Crystal record: CaNb2Pt2 (I4/mmm)

CaNb2Pt2 was modelled from CaZr2Pt2 (I4/mmm) by replacing Zr by Nb.

Method
Our DFT code relaxed the cell in r2SCAN, with our DFT code's soft PAW datasets, plane waves to 500 eV, Gaussian smearing of 0.1 eV. A copy was also relaxed with the hybrid HSE06 (our DFT code) and PBEsol (our DFT code).

Computing times, on virtual CPUs of a shared AMD EPYC server
Method | k-points | One run
r2SCAN (our DFT code) | 8×8×8 | 32 s on 1 CPU
PBEsol (our DFT code) | 8×8×8 | 19 s on 1 CPU
r2SCAN+SOC (our DFT code) | 8×8×8 | 57 s on 1 CPU
MS-B86bl (VASP) | 8×8×8 | not given
HSE06 (our DFT code) | 7×7×7 | 31 s on 4 CPUs
HSEsol (our DFT code) | 7×7×7 | 30 s on 4 CPUs
PBEsol+DMFT (w2dynamics) | 10×10×10 | not given
One run is the wall time to compute the 5-atom cell from scratch, at fixed geometry with those k-points, plus any analysis of its bands, orbitals and charges, which differs between methods. DMFT's k-points and times are for primitive cells, which can have fewer atoms, and one run covers its bands and all the iterations of its loop.

The cell's proportions changed by 24% as it relaxed. A machine-learned potential finds that this structure, once disturbed, distorts and gains at least 19 meV per atom. HSE06 tends to make a metal's bands too wide and its moments too large, so a GGA is often nearer to measurement. The density of states is a broadened average over interpolated bands, and can be 20% or more from the value at the Fermi level itself.

Structure
The crystal is tetragonal (I4/mmm). Its primitive cell in fractional coordinates:
a, b, c = 4.179, 4.179, 6.629 Å; α, β, γ = 108.37°, 108.37°, 90°
Ca 0 0 0
Nb 0.75 0.25 0.5
Nb 0.25 0.75 0.5
Pt 0.6095 0.6095 0.219
Pt 0.3905 0.3905 0.781

Stability
At 0 K, r2SCAN finds no imaginary vibration at the zone centre, though HSE06 finds almost no stiffness against one strain.

Properties
Formation energy (eV/atom): r2SCAN gives −0.459, HSE06 gives −0.425, PBEsol gives −0.362
Volume per atom (Å³): r2SCAN gives 20.72, HSE06 gives 20.58, PBEsol gives 20.24
Bulk modulus (GPa): PBEsol gives 130
Density of states at E_F (states/eV per atom): r2SCAN gives 0.86, HSE06 gives 0.60, PBEsol gives 1.02
Shear modulus (GPa): PBEsol gives 13
Debye temperature from elasticity (K): PBEsol gives 139

It has no band gap in r2SCAN, and the states at the Fermi level are mainly Nb d. It has none in HSE06 or HSEsol either. Dynamical mean-field theory (PBEsol+DMFT in w2dynamics; U = 3 eV and J = 0.48 eV on Nb d) describes the paramagnet at 600 K. Such results depend on U and J. The paramagnet is a Fermi liquid. It has a mass enhancement of 1.1 and no large unscreened d moment.